Monoclinic KAuBr3 from first principles

The starting structure is a calculated one from the Open Quantum Materials Database.

We optimised the atoms and lattice with plane-wave r2SCAN in our DFT code, keeping the symmetry. We then ran the hybrid HSE06 (our DFT code) on the result. For comparison we relaxed it with PBEsol (our DFT code) and the machine-learned potential PET-OMat-S+D3(BJ).

Computing times, on virtual CPUs of a shared Intel Xeon server
Method | k-points | One run
r2SCAN (our DFT code) | 4×4×4 | 2.1 min on 1 CPU
r2SCAN (VASP) | 4×4×4 | not given
PBEsol (our DFT code) | 4×4×4 | 42 s on 1 CPU
r2SCAN+SOC (our DFT code) | 4×4×4 | 2.1 min on 2 CPUs
HISS (our DFT code) | 2×2×2 | 87 s on 1 CPU
HSE06 (our DFT code) | 2×2×2 | 72 s on 1 CPU
PET-OMat-S+D3(BJ) | n/a | under 1 s on 1 CPU
One run is the wall time to compute the 10-atom cell from scratch, at fixed geometry with those k-points, plus any analysis of its bands, orbitals and charges, which differs between methods. Semilocal runs correct the energies, forces and stresses of HISS (our DFT code) and HSE06 (our DFT code) for a coarse k-mesh, and a single run's time leaves them out.

The formation energy's elemental references include the Br2 molecule. The HSE06 k-mesh is coarse, which can put its gap about 0.05 eV off.

The crystal is monoclinic, C2/m (No. 12), with a = 12.131 Å, b = 7.273 Å, c = 8.364 Å, β = 116.8°. Its sites are K 4i (0.2165, 0, 0.723); Br 4i (0.2236, 0, 0.123), 8j (0.0506, 0.260, 0.333); Au 2a (0, 0, 0), 2d (0, 1/2, 1/2).

Band gap (eV): r2SCAN gives 0.80, HSE06 gives 1.23, PBEsol gives 0.47
Formation energy (eV/atom): r2SCAN gives −1.071, PBEsol gives −0.950, PET-OMat-S+D3(BJ) gives −1.053
Volume per atom (Å³): r2SCAN gives 32.94, PBEsol gives 31.34, PET-OMat-S+D3(BJ) gives 31.81
Bulk modulus (GPa): PET-OMat-S+D3(BJ) gives 16
Harmonic-mean electron mass (m_e): r2SCAN gives 0.335, HSE06 gives 0.357, PBEsol gives 0.204
Highest TO phonon at Γ (cm⁻¹): PBEsol gives 239, PET-OMat-S+D3(BJ) gives 235

In r2SCAN the gap is nearly direct; the valence edge is mainly Br p and Au d; the conduction edge is mainly Br p and Au d.

At 0 K, PBEsol finds almost no stiffness against one strain.